Monoclinic NiZrTa2O8 from first principles

The starting structure is that of ZnZrNb2O8 (P2), with Zn replaced by Ni, and Nb replaced by Ta.

VASP relaxed the atoms and the lattice in PBE+U, with PBE PAW potentials (O, Ni_pv, Zr_sv, Ta_pv), a 520 eV cutoff, Gaussian smearing of 0.05 eV, U = 6.2 eV on Ni d and 5×4×5 k-points along the computed cell's own vectors. r2SCAN was run once at that geometry, with no U, from the same starting spins. The spins are collinear and spin–orbit coupling is left out, so no moment has an orbital part. An atom's moment is the part within a sphere round it, so the atoms' moments needn't add up to the cell's. In a test, such moments on V to Ni lay typically 0.2 to 0.4 μB from measured ordered moments. In a test, a search of spin orders like the one below ended with antiparallel spins for three in four known antiferromagnets, and with parallel ones for seven in eight ferromagnets.

Computing times, on virtual CPUs of a shared Intel Xeon server
Method | k-points | Work | Runs | Total CPU time
PBE+U (VASP) | 5×4×5 | 1 cell of 12 atoms, relaxed | 6 | 2.4 h
r2SCAN (VASP) | 5×4×5 | 1 cell of 12 atoms, fixed geometry | 1 | 16 min
A total includes any relaxation, mostly from another method's geometry, and further runs for band edges, spin states, other properties or references, whose cells and meshes can differ.

The PBE+U formation energy is against the pure elements, each relaxed by the same method but with no U on Ni. It includes the fitted corrections of Wang et al. (2021) that the Materials Project uses: −0.687 eV for each O and −2.541 eV for each Ni. In a test on known compounds, such values lay typically 0.05 eV per atom from measured enthalpies, and over 0.18 in one case of ten. It doesn't show whether the crystal is stable against other compounds.

The crystal is monoclinic, P2 (No. 3), with a = 4.813 Å, b = 5.765 Å, c = 5.138 Å, β = 91.2°. These and the sites are of the conventional cell, and the computed one has 12 atoms.

Element | Site | Position | Spin moment in PBE+U (μB) | Spin moment in r2SCAN (μB)
O | 2e | 0.2203, 0.8854, 0.6783 | 0.00 | 0.00
O | 2e | 0.2154, 0.1058, 0.1839 | 0.02 | 0.03
O | 2e | 0.2621, 0.6199, 0.1572 | 0.02 | 0.04
O | 2e | 0.2669, 0.3805, 0.6557 | 0.02 | 0.03
Ni | 1c | 1/2, 0.3355, 0 | 1.81 | 1.71
Zr | 1d | 1/2, 0.6665, 1/2 | 0.00 | 0.00
Ta | 1a | 0, 0.8362, 0 | 0.01 | 0.02
Ta | 1b | 0, 0.1789, 1/2 | 0.02 | 0.02

Net spin moment of the 12-atom cell: PBE+U gives 2.00 μB, r2SCAN gives 2.00 μB
Formation energy: PBE+U gives −3.148 eV/atom
Volume: PBE+U gives 11.88 Å³ per atom

In PBE+U the state given has parallel spins, and a gap at the computed k-points. Its spins started with sizes of 3 μB on Ni. The crystal was first relaxed from a start with parallel spins, and two other patterns of signs were then tried at that geometry. The first state is the one given. The nearest other had antiparallel spins that cancel, and lay within 1 meV per atom of Ni of it, above or below. So small a difference leaves the true order open. The relaxation kept the symmetry of the atoms and their starting spins. Any distortions of under 0.02 Å were then averaged out.